Relaxed structures: Al2PAs

One point defect at a time was put into Al2PAs: As-on-Al antisite (next to 1 As and 3 P); Al vacancy (next to 2 As and 2 P); P vacancy (site 1 of 3). The perfect cell has 36 atoms. Its lattice was held, and the atoms relaxed.

Al2PAs (C2), relaxed in r2SCAN (VASP):
{"group": "C2", "cell": {"a": 5.573, "b": 16.716, "c": 5.573, "beta": 90.0}, "sites": [["Al", "4c", 0.2451, 0.9147, 0.2556], ["Al", "4c", 0.2456, 0.7481, 0.7449], ["Al", "4c", 0.25, 0.0871, 0.7524], ["As", "2a", 0, 0.0005, 0], ["As", "2a", 0, 0.3315, 0], ["As", "2b", 0, 0.5014, 0.5], ["P", "2a", 0, 0.6681, 0], ["P", "2b", 0, 0.1672, 0.5], ["P", "2b", 0, 0.8313, 0.5]]}

Al2PAs (C2), relaxed in PBEsol (GPAW):
{"group": "C2", "cell": {"a": 5.579, "b": 16.732, "c": 5.579, "beta": 90.0}, "sites": [["Al", "4c", 0.245, 0.9147, 0.256], ["Al", "4c", 0.2455, 0.748, 0.7446], ["Al", "4c", 0.25, 0.0873, 0.7528], ["As", "2a", 0, 0.0004, 0], ["As", "2a", 0, 0.3315, 0], ["As", "2b", 0, 0.5015, 0.5], ["P", "2a", 0, 0.6682, 0], ["P", "2b", 0, 0.1672, 0.5], ["P", "2b", 0, 0.8312, 0.5]]}

A neutral As-on-Al antisite (next to 1 As and 3 P) in Al2PAs (C2), 36-atom cell, relaxed in r2SCAN (VASP):
36
Lattice="-5.5731 0 5.573 2.7865 -8.3581 5.5729 2.7865 8.3581 5.5729" pbc="T T T"
P 0.003 2.788 2.795
As 1.361 -4.22 4.141
Al -1.382 -1.42 4.156
Al 1.397 1.453 4.199
As 0 0.005 5.575
P 2.786 2.81 5.574
Al 1.399 -6.921 6.979
Al -1.366 -4.195 6.996
Al -4.213 -1.4 6.972
Al 1.357 -1.408 7.017
Al -1.388 1.456 6.957
Al 1.397 4.148 6.974
P 2.699 5.627 8.269
As -0.002 -8.348 8.369
P 0.001 -2.822 8.357
As -2.79 0.022 8.356
As 2.789 0.037 8.366
P 0.002 2.798 8.361
P -2.776 5.538 8.372
Al 1.364 -4.213 9.719
Al -1.36 -1.424 9.704
Al 4.207 -1.423 9.72
Al -1.411 4.149 9.732
Al -1.375 -6.904 9.762
Al 1.384 1.455 9.771
As -2.791 -8.329 11.128
P 0.006 -5.552 11.148
As 2.773 -2.813 11.129
As -0.005 -0.005 11.136
As -2.718 -2.763 11.223
P 2.725 2.742 11.233
As -0.001 5.544 11.154
Al -1.394 1.445 12.508
Al -1.344 -4.23 12.594
Al 1.365 -1.428 12.57
P 0.084 2.724 13.856

A neutral As-on-Al antisite (next to 1 As and 3 P) in Al2PAs (C2), 36-atom cell, relaxed in PBEsol (GPAW):
36
Lattice="-5.5793 0 5.5792 2.7896 -8.3661 5.5791 2.7896 8.3661 5.5791" pbc="T T T"
P 0.003 2.79 2.799
As 1.365 -4.226 4.144
Al -1.383 -1.425 4.159
Al 1.397 1.456 4.206
As -0.001 0.004 5.58
P 2.789 2.815 5.579
As -0.01 5.55 5.565
Al 1.401 -6.922 6.982
Al -1.367 -4.197 7.005
Al -4.22 -1.405 6.984
Al 1.358 -1.411 7.027
Al -1.39 1.459 6.963
Al 1.4 4.148 6.985
P 2.713 5.617 8.291
As -0.002 -8.353 8.376
P 0.003 -2.826 8.367
As -2.795 0.024 8.365
As 2.793 0.04 8.374
P 0 2.798 8.37
P -2.781 5.542 8.379
Al 1.367 -4.218 9.731
Al -1.362 -1.427 9.712
Al 4.212 -1.425 9.728
Al -1.415 4.151 9.739
Al -1.376 -6.907 9.775
Al 1.386 1.46 9.783
As -2.794 -8.338 11.142
As -0.005 -0.004 11.149
P 0.008 -5.555 11.161
As -2.727 -2.772 11.23
P 2.734 2.757 11.237
As -0.004 5.548 11.166
Al -1.396 1.452 12.521
Al -1.347 -4.237 12.608
Al 1.366 -1.43 12.585
P 0.079 2.733 13.876

A neutral Al vacancy (next to 2 As and 2 P) in Al2PAs (C2), 36-atom cell, spin-polarized, relaxed in r2SCAN (VASP) (doubtful: the cell, or its vacuum, may be too small for this result):
35
Lattice="-5.5731 0 5.573 2.7865 -8.3581 5.5729 2.7865 8.3581 5.5729" pbc="T T T"
P 0.029 -2.724 2.837
P 0.141 2.688 2.86
Al 1.36 -4.196 4.159
Al -1.503 -1.469 4.165
As 2.749 -2.738 5.537
As 2.776 -8.331 5.58
P 0.02 -5.561 5.579
As -0.501 -0.23 6.031
Al -4.195 -1.441 6.919
Al -1.391 1.817 6.927
Al 1.47 -6.841 7.019
Al -1.367 -4.255 6.997
Al 1.454 4.259 6.999
Al 1.327 -1.475 7.074
As -2.303 -0.205 7.89
As -0.004 -8.308 8.345
As 2.764 0.028 8.35
P -2.803 -5.569 8.374
P 0.064 -2.956 8.394
P 0.066 2.899 8.375
Al -1.511 4.127 9.647
Al 1.488 -4.314 9.675
Al -1.255 -1.498 9.694
Al 4.202 -1.404 9.723
Al -1.394 -6.903 9.776
Al 1.404 1.47 9.769
P -0.065 -5.431 11.102
As 2.777 -2.798 11.13
As -0.011 0.028 11.127
As -0.087 5.407 11.124
P -2.748 2.889 11.211
Al -1.409 1.454 12.524
Al -1.475 -4.196 12.599
Al 1.362 -1.403 12.553
P -0.039 -2.785 13.891

A neutral Al vacancy (next to 2 As and 2 P) in Al2PAs (C2), 36-atom cell, spin-polarized, relaxed in PBEsol (GPAW) (doubtful: the cell, or its vacuum, may be too small for this result):
35
Lattice="-5.5793 0 5.5792 2.7896 -8.3661 5.5791 2.7896 8.3661 5.5791" pbc="T T T"
P 0.036 -2.745 2.829
P 0.143 2.725 2.868
Al 1.37 -4.208 4.157
Al -1.5 -1.496 4.165
As 2.755 -2.739 5.543
P 2.662 2.765 5.515
As 2.791 -8.339 5.593
P 0.031 -5.565 5.593
As 0.001 5.582 5.588
As -0.507 -0.232 6.037
Al -4.186 -1.454 6.933
Al -1.367 1.844 6.947
Al 1.476 -6.855 7.027
Al -1.368 -4.259 7.01
Al 1.495 4.22 6.97
Al 1.338 -1.463 7.088
As -2.29 -0.204 7.897
As 0.009 -8.308 8.367
P 0.075 -2.961 8.401
As 2.78 0.044 8.357
P 0.079 2.929 8.41
Al 1.495 -4.292 9.724
Al -1.237 -1.496 9.711
Al 4.208 -1.399 9.733
Al -1.554 4.084 9.715
Al -1.402 -6.899 9.782
Al 1.405 1.471 9.784
P -0.068 -5.428 11.12
As -0.083 5.399 11.133
As -0.015 0.041 11.156
Al -1.472 1.503 12.479
Al -1.447 -4.165 12.619
Al 1.364 -1.39 12.584
P -0.017 -2.783 13.931
P -0.031 2.782 13.941

A neutral P vacancy (site 1 of 3) in Al2PAs (C2), 36-atom cell, spin-polarized, relaxed in r2SCAN (VASP):
35
Lattice="-5.5731 0 5.573 2.7865 -8.3581 5.5729 2.7865 8.3581 5.5729" pbc="T T T"
P 0 -2.787 2.786
P 0 2.74 2.786
Al 1.387 -4.195 4.137
Al -1.358 -1.387 4.157
Al 1.351 1.44 4.259
P 0.01 -5.542 5.549
As -0.076 5.459 5.536
As -2.787 -2.779 5.573
P 2.776 2.816 5.597
As -0.104 0.079 5.664
Al 1.436 -6.918 6.887
Al -1.373 -4.197 6.96
Al -4.215 -1.387 6.989
Al 1.37 -1.442 7.003
Al -1.57 1.619 7.026
Al 1.4 4.163 7.009
As 0.039 -8.334 8.304
P -2.775 -5.54 8.333
P -0.012 -2.839 8.354
As -2.826 0.024 8.415
As 2.786 0.014 8.359
P -0.011 2.818 8.385
P -2.775 5.519 8.365
Al -1.216 -6.739 9.692
Al 1.232 -4.379 9.682
Al -1.364 -1.447 9.731
Al 4.203 -1.442 9.716
Al 1.39 1.452 9.763
Al -1.414 4.161 9.759
As -2.683 -8.279 11.055
As 0 0.002 11.146
As -2.711 -2.9 11.183
Al -1.39 1.452 12.529
Al -1.232 -4.379 12.609
Al 1.364 -1.447 12.56

A neutral P vacancy (site 1 of 3) in Al2PAs (C2), 36-atom cell, spin-polarized, relaxed in PBEsol (GPAW) (doubtful):
35
Lattice="-5.5793 0 5.5792 2.7896 -8.3661 5.5791 2.7896 8.3661 5.5791" pbc="T T T"
P 0 2.741 2.79
Al 1.396 -4.2 4.143
Al -1.35 -1.39 4.162
Al 1.344 1.442 4.277
P 0.004 -5.546 5.545
As -2.79 -2.782 5.579
P 2.785 2.82 5.613
As -0.127 0.092 5.69
Al 1.445 -6.924 6.881
Al -1.367 -4.198 6.97
Al -4.229 -1.39 6.996
Al 1.37 -1.442 7.013
Al -1.643 1.647 7.001
Al 1.394 4.167 7.015
As 0.049 -8.34 8.31
P -2.744 -5.547 8.37
P -0.005 -2.845 8.37
As -2.839 0.026 8.427
As 2.79 0.023 8.369
P -0.046 2.819 8.367
P -2.785 5.522 8.367
P 2.79 5.568 8.369
Al -1.146 -6.719 9.737
Al 1.216 -4.419 9.699
Al -1.367 -1.453 9.741
Al 4.209 -1.442 9.724
Al 1.373 1.46 9.761
Al -1.423 4.168 9.768
As -2.662 -8.274 11.047
As 2.708 -2.91 11.109
As -2.709 -2.91 11.208
As 0 0.002 11.158
Al -1.216 -4.419 12.618
Al 1.366 -1.453 12.575
Al -1.373 1.46 12.556
